Relaxed structures: PtNiAl2

Biaxial strain was applied to PtNiAl2 in the (100) plane. Positive strain is tensile. Indices refer to the conventional cell of the ordered crystal (Pmn21). The atoms and the rest of the lattice relaxed, so that the only stress is the imposed one.

PtNiAl2 (Pmn21), -1% biaxial strain in the (100) plane, relaxed in PBEsol (VASP):
{"group": "Pmn2_1", "cell": {"a": 4.156, "b": 5.081, "c": 5.094}, "sites": [["Al", "2a", 0, 0.3972, 0.1312], ["Al", "2a", 0, 0.8975, 0.3625], ["Ni", "2a", 0, 0.3069, 0.6598], ["Pt", "2a", 0, 0.8043, 0.8465]]}

PtNiAl2 (Pmn21), -1% biaxial strain in the (100) plane, relaxed in PBE (CP2K):
{"group": "Pmn2_1", "cell": {"a": 4.182, "b": 5.165, "c": 5.153}, "sites": [["Al", "2a", 0, 0.3998, 0.1314], ["Al", "2a", 0, 0.9006, 0.3618], ["Ni", "2a", 0, 0.3024, 0.6628], ["Pt", "2a", 0, 0.8002, 0.844]]}

PtNiAl2 (Pmn21), -2% biaxial strain in the (100) plane, relaxed in PBEsol (VASP):
{"group": "Pmn2_1", "cell": {"a": 4.191, "b": 5.03, "c": 5.042}, "sites": [["Al", "2a", 0, 0.3936, 0.1316], ["Al", "2a", 0, 0.8947, 0.3629], ["Ni", "2a", 0, 0.3119, 0.6563], ["Pt", "2a", 0, 0.8086, 0.8492]]}

PtNiAl2 (Pmn21), -2% biaxial strain in the (100) plane, relaxed in PBE (CP2K):
{"group": "Pmn2_1", "cell": {"a": 4.217, "b": 5.113, "c": 5.101}, "sites": [["Al", "2a", 0, 0.3965, 0.1321], ["Al", "2a", 0, 0.8983, 0.3617], ["Ni", "2a", 0, 0.3075, 0.6598], ["Pt", "2a", 0, 0.8042, 0.8464]]}

PtNiAl2 (Pmn21), -3% biaxial strain in the (100) plane, relaxed in PBEsol (VASP):
{"group": "Pmn2_1", "cell": {"a": 4.228, "b": 4.978, "c": 4.991}, "sites": [["Al", "2a", 0, 0.3893, 0.1311], ["Al", "2a", 0, 0.8908, 0.3642], ["Ni", "2a", 0, 0.3191, 0.6516], ["Pt", "2a", 0, 0.8148, 0.853]]}

PtNiAl2 (Pmn21), -3% biaxial strain in the (100) plane, relaxed in PBE (CP2K):
{"group": "Pmn2_1", "cell": {"a": 4.252, "b": 5.061, "c": 5.049}, "sites": [["Al", "2a", 0, 0.3933, 0.1325], ["Al", "2a", 0, 0.8959, 0.362], ["Ni", "2a", 0, 0.3112, 0.6565], ["Pt", "2a", 0, 0.8079, 0.849]]}

PtNiAl2 (Pmn21), -3% biaxial strain in the (100) plane, other dimensions held, relaxed in PBEsol (VASP):
{"group": "Pmn2_1", "cell": {"a": 4.122, "b": 4.978, "c": 4.991}, "sites": [["Al", "2a", 0, 0.3909, 0.1308], ["Al", "2a", 0, 0.8894, 0.3633], ["Ni", "2a", 0, 0.3167, 0.6549], ["Pt", "2a", 0, 0.813, 0.8511]]}

PtNiAl2 (Pmn21), -3% biaxial strain in the (100) plane, other dimensions held, relaxed in PBE (CP2K):
{"group": "Pmn2_1", "cell": {"a": 4.147, "b": 5.061, "c": 5.049}, "sites": [["Al", "2a", 0, 0.3944, 0.1313], ["Al", "2a", 0, 0.8939, 0.362], ["Ni", "2a", 0, 0.3107, 0.6588], ["Pt", "2a", 0, 0.8074, 0.8479]]}
